MnFe2PdNi12 (R-3m)

MnFe2PdNi12 was modelled from MnFe2PtNi12 (R-3m; itself made from Ni3Fe by substitution) by replacing Pt by Pd.

Method
We optimised the atoms and lattice with plane-wave PBEsol, keeping the symmetry. For comparison we relaxed it with the machine-learned potential PET-OMat-S and r2SCAN.

Computing times, on virtual CPUs of a shared Intel Xeon (Granite Rapids) server
Method | k-points | One run
PBEsol | 7×7×7 | 2.7 min on 6 CPUs
r2SCAN | 7×7×7 | 1.8 min on 8 CPUs
PET-OMat-S | n/a | under 1 s on 1 CPU
One run is the wall time to compute the 16-atom cell from scratch, at fixed geometry with those k-points, plus any analysis of its bands, orbitals and charges, which differs between methods.

The density of states is a broadened average over interpolated bands, and can be 20% or more from the value at the Fermi level itself. The formation energy's elemental references include antiferromagnetic fcc Mn. The spins were started parallel, and another order may lie lower.

Structure
{"space_group": "R-3m (No. 166, hexagonal axes)", "abc_angstrom": [4.974, 4.974, 24.404], "angles": [90, 90, 120], "sites": [["Mn", "3b", 0, 0, 0.5], ["Fe", "6c", 0, 0, 0.2496], ["Ni", "18h", 0.1682, 0.3364, 0.0849], ["Ni", "9d", 0, 0.5, 0.5], ["Ni", "9e", 0, 0.5, 0], ["Pd", "3a", 0, 0, 0]]}

Stability
At 0 K, PET-OMat-S finds no imaginary vibration in a supercell of 64 atoms.

Properties
Property | PBEsol | PET-OMat-S | r2SCAN
Formation energy (eV/atom) | −0.043 | −0.056 | −0.097
Spin moment per atom (μB) | 1.00 | n/a | 1.17
Volume per atom (Å³) | 10.90 | 11.34 | 11.17
Bulk modulus (GPa) | n/a | 178 | n/a
Density of states within 0.4 eV of E_F (states/eV per atom) | 1.06 | n/a | 0.74

It has no band gap in PBEsol, and the states at the Fermi level are mainly Ni d.